Computed properties of Hf3Zr2NbN6 (P3m1)

This crystal was built from Hf3Zr2TaN6 (P3m1; itself made from HfN by substitution) by replacing Ta by Nb.

Our DFT code relaxed the cell in r2SCAN, with our DFT code's soft PAW datasets, plane waves to 500 eV, Gaussian smearing of 0.1 eV. A copy was also relaxed with the hybrid HSE06 (our DFT code), PBEsol (our DFT code) and the machine-learned potential PET-OMAD-S.

Computing times, on virtual CPUs of a shared AMD EPYC server
Method | k-points | One run
r2SCAN (our DFT code) | 11×11×2 | 83 s on 1 CPU
PBEsol (our DFT code) | 11×11×2 | 55 s on 1 CPU
rSCAN (VASP) | 11×11×2 | not given
HSE06 (our DFT code) | 10×10×2 | 2.3 min on 6 CPUs
HISS (our DFT code) | 10×10×2 | 1.9 min on 6 CPUs
PET-OMAD-S | n/a | 1.2 s on 1 CPU
PBEsol+DMFT (w2dynamics) | 14×14×2 | not given
One run is the wall time to compute the 12-atom cell from scratch, at fixed geometry with those k-points, plus any analysis of its bands, orbitals and charges, which differs between methods. DMFT's k-points and times are for primitive cells, which can have fewer atoms, and one run covers its bands and all the iterations of its loop.

HSE06 tends to make a metal's bands too wide and its moments too large, so a GGA is often nearer to measurement. The density of states is a broadened average over interpolated bands, and can be 20% or more from the value at the Fermi level itself.

Property | Method and value
Formation energy (eV/atom) | r2SCAN gives −1.761, HSE06 gives −1.662, PBEsol gives −1.755, PET-OMAD-S gives −1.817
Volume per atom (Å³) | r2SCAN gives 11.59, HSE06 gives 11.47, PBEsol gives 11.36, PET-OMAD-S gives 11.31
Bulk modulus (GPa) | r2SCAN gives 278, PBEsol gives 282, PET-OMAD-S gives 248
Density of states within 0.4 eV of E_F (states/eV per atom) | r2SCAN gives 0.27, HSE06 gives 0.22, PBEsol gives 0.28
Shear modulus (GPa) | r2SCAN gives 167, PBEsol gives 170, PET-OMAD-S gives 145
Debye temperature from elasticity (K) | r2SCAN gives 578, PBEsol gives 580, PET-OMAD-S gives 536

It has no band gap in r2SCAN, and the states at the Fermi level are mainly Hf d and Zr d. It has none in HSE06 or HISS either. Dynamical mean-field theory (PBEsol+DMFT in w2dynamics; U = 3.1 eV and J = 0.48 eV on Nb d; a static U of 6 eV on N p) describes the paramagnet at 600 K. Such results depend on U and J, and some true Mott insulators stay metals. The paramagnet is a Fermi liquid. It has a mass enhancement of 1.0 and no large unscreened d moment.

At 0 K, PBEsol finds no imaginary vibration at the zone centre.

The crystal is trigonal (P3m1). Its primitive cell in POSCAR format:
Hf3Zr2NbN6
1.0
3.1265 0 0
-1.5633 2.7077 0
0 0 16.4254
N Zr Hf Nb
6 2 3 1
Direct
0 0 0.9989
0 0 0.1635
0 0 0.3336
0 0 0.5027
0 0 0.6698
0 0 0.8313
0.6667 0.3333 0.2492
0.3333 0.6667 0.4178
0.3333 0.6667 0.0818
0.6667 0.3333 0.5828
0.6667 0.3333 0.918
0.3333 0.6667 0.7504